Relaxed structures: Ca2BiTaO6

Hydrostatic pressure was applied to Ca2BiTaO6. The atoms and the lattice relaxed at each pressure.

Ca2BiTaO6 (P21/c), unstable to distortion according to a learned potential, relaxed in r2SCAN+rVV10 (VASP):
{"group": "P2_1/c", "cell": {"a": 8.701, "b": 5.432, "c": 5.829, "beta": 90.27}, "sites": [["Bi", "2d", 0.5, 0, 0.5], ["Ca", "4e", 0.2375, 0.5326, 0.4332], ["O", "4e", 0.0498, 0.7117, 0.7144], ["O", "4e", 0.2106, 0.1151, 0.5363], ["O", "4e", 0.3928, 0.6889, 0.6978], ["Ta", "2c", 0, 0, 0.5]]}

Ca2BiTaO6 (P21/c), unstable to distortion according to a learned potential, relaxed in PBE (CP2K):
{"group": "P2_1/c", "cell": {"a": 9.067, "b": 5.444, "c": 5.848, "beta": 90.8}, "sites": [["Bi", "2d", 0.5, 0, 0.5], ["Ca", "4e", 0.2315, 0.5353, 0.4381], ["O", "4e", 0.0495, 0.7163, 0.7186], ["O", "4e", 0.2014, 0.1139, 0.5362], ["O", "4e", 0.3885, 0.6942, 0.7015], ["Ta", "2c", 0, 0, 0.5]]}

Ca2BiTaO6 (P21/c), at 4 GPa, relaxed in PBEsol (VASP):
{"group": "P2_1/c", "cell": {"a": 8.527, "b": 5.391, "c": 5.784, "beta": 90.15}, "sites": [["Bi", "2d", 0.5, 0, 0.5], ["Ca", "4e", 0.2372, 0.5312, 0.4325], ["O", "4e", 0.0503, 0.7103, 0.7133], ["O", "4e", 0.2143, 0.1175, 0.5373], ["O", "4e", 0.3934, 0.6864, 0.696], ["Ta", "2c", 0, 0, 0.5]]}

Ca2BiTaO6 (P21/c), at 4 GPa, relaxed in PBE (CP2K):
{"group": "P2_1/c", "cell": {"a": 8.847, "b": 5.402, "c": 5.812, "beta": 90.27}, "sites": [["Bi", "2d", 0.5, 0, 0.5], ["Ca", "4e", 0.2331, 0.5328, 0.4343], ["O", "4e", 0.0489, 0.7112, 0.7137], ["O", "4e", 0.206, 0.1134, 0.5352], ["O", "4e", 0.3887, 0.6878, 0.6974], ["Ta", "2c", 0, 0, 0.5]]}

Ca2BiTaO6 (P21/c), at 8 GPa, relaxed in PBEsol (VASP):
{"group": "P2_1/c", "cell": {"a": 8.411, "b": 5.341, "c": 5.756, "beta": 90.21}, "sites": [["Bi", "2d", 0.5, 0, 0.5], ["Ca", "4e", 0.2377, 0.03, 0.0707], ["O", "4e", 0.0505, 0.2063, 0.7902], ["O", "4e", 0.2165, 0.6185, 0.9628], ["O", "4e", 0.3942, 0.181, 0.8071], ["Ta", "2c", 0, 0, 0.5]]}

Ca2BiTaO6 (P21/c), at 8 GPa, relaxed in PBE (CP2K):
{"group": "P2_1/c", "cell": {"a": 8.696, "b": 5.353, "c": 5.78, "beta": 90.19}, "sites": [["Bi", "2d", 0.5, 0, 0.5], ["Ca", "4e", 0.2342, 0.0312, 0.0694], ["O", "4e", 0.0485, 0.2077, 0.7896], ["O", "4e", 0.209, 0.6135, 0.9659], ["O", "4e", 0.389, 0.1815, 0.8061], ["Ta", "2c", 0, 0, 0.5]]}

Ca2BiTaO6 (P21/c), at 16 GPa, relaxed in PBEsol (VASP):
{"group": "P2_1/c", "cell": {"a": 8.258, "b": 5.23, "c": 5.708, "beta": 90.88}, "sites": [["Bi", "2d", 0.5, 0, 0.5], ["Ca", "4e", 0.2386, 0.0297, 0.0775], ["O", "4e", 0.0509, 0.1984, 0.7965], ["O", "4e", 0.2189, 0.6204, 0.9634], ["O", "4e", 0.3947, 0.1707, 0.8122], ["Ta", "2c", 0, 0, 0.5]]}

Ca2BiTaO6 (P21/c), at 16 GPa, relaxed in r2SCAN+rVV10 (VASP):
{"group": "P2_1/c", "cell": {"a": 8.268, "b": 5.23, "c": 5.736, "beta": 91.09}, "sites": [["Bi", "2d", 0.5, 0, 0.5], ["Ca", "4e", 0.2395, 0.0297, 0.0794], ["O", "4e", 0.0505, 0.1972, 0.7974], ["O", "4e", 0.2188, 0.6187, 0.9646], ["O", "4e", 0.3967, 0.1671, 0.8141], ["Ta", "2c", 0, 0, 0.5]]}

Ca2BiTaO6 (P21/c), at 16 GPa, relaxed in PBE (CP2K):
{"group": "P2_1/c", "cell": {"a": 8.502, "b": 5.24, "c": 5.728, "beta": 90.94}, "sites": [["Bi", "2d", 0.5, 0, 0.5], ["Ca", "4e", 0.2356, 0.0303, 0.0768], ["O", "4e", 0.0483, 0.1991, 0.7966], ["O", "4e", 0.2127, 0.6139, 0.9675], ["O", "4e", 0.3895, 0.1702, 0.8119], ["Ta", "2c", 0, 0, 0.5]]}
